Hexagonal HfMoSi from first principles

This crystal was derived from TaMoSi (P-62m) by replacing Ta by Hf.

r2SCAN: meta-GGA DFT (our DFT code), gave the structure
HSE06: hybrid DFT (our DFT code), relaxed for itself
PBEsol: plane-wave DFT (our DFT code), relaxed for itself
PET-OMAD-S: machine-learned potential, relaxed for itself

Computing times, on virtual CPUs of a shared AMD EPYC server
Method | k-points | One run
r2SCAN (our DFT code) | 5×5×9 | 48 s on 1 CPU
PBEsol (our DFT code) | 5×5×9 | 33 s on 1 CPU
MS2 (VASP) | 5×5×9 | not given
HSE06 (our DFT code) | 5×5×9 | 66 s on 6 CPUs
HISS (our DFT code) | 5×5×9 | 71 s on 6 CPUs
PET-OMAD-S | n/a | under 1 s on 1 CPU
PBEsol+DMFT (w2dynamics) | 12×6×6 | not given
One run is the wall time to compute the 9-atom cell from scratch, at fixed geometry with those k-points, plus any analysis of its bands, orbitals and charges, which differs between methods. DMFT's k-points and times are for primitive cells, which can have fewer atoms, and one run covers its bands and all the iterations of its loop.

HSE06 tends to make a metal's bands too wide and its moments too large, so a GGA is often nearer to measurement. The density of states is a broadened average over interpolated bands, and can be 20% or more from the value at the Fermi level itself.

Formation energy (eV/atom): r2SCAN gives −0.657, HSE06 gives −0.668, PBEsol gives −0.676, PET-OMAD-S gives −0.721
Volume per atom (Å³): r2SCAN gives 16.42, HSE06 gives 16.38, PBEsol gives 16.13, PET-OMAD-S gives 16.14
Bulk modulus (GPa): HSE06 gives 195, PBEsol gives 196, PET-OMAD-S gives 179
Density of states at E_F (states/eV per atom): r2SCAN gives 0.99, HSE06 gives 0.70, PBEsol gives 1.03
Shear modulus (GPa): HSE06 gives 92, PBEsol gives 95, PET-OMAD-S gives 91
Debye temperature from elasticity (K): HSE06 gives 393, PBEsol gives 398, PET-OMAD-S gives 390
Highest phonon at Γ (cm⁻¹): HSE06 gives 408, PBEsol gives 415, PET-OMAD-S gives 412

It has no band gap in r2SCAN, and the states at the Fermi level are mainly Mo d and Hf d. It has none in HSE06 or HISS either. Dynamical mean-field theory (PBEsol+DMFT in w2dynamics; U = 3.2 eV and J = 0.53 eV on Mo d) describes the paramagnet at 600 K. Such results depend on U and J. The paramagnet is a Fermi liquid. It has a mass enhancement of 1.1 and no large unscreened d moment.

At 0 K, r2SCAN finds no imaginary vibration in a supercell of 144 atoms.

The crystal is hexagonal (P-62m). Its primitive cell in POSCAR format:
HfMoSi
1.0
7.0322 0 0
-3.5161 6.0901 0
0 0 3.4504
Si Mo Hf
3 3 3
Direct
0 0 0
0.3333 0.6667 0.5
0.6667 0.3333 0.5
0.7418 0 0.5
0.2582 0.2582 0.5
0 0.7418 0.5
0.3961 0 0
0.6039 0.6039 0
0 0.3961 0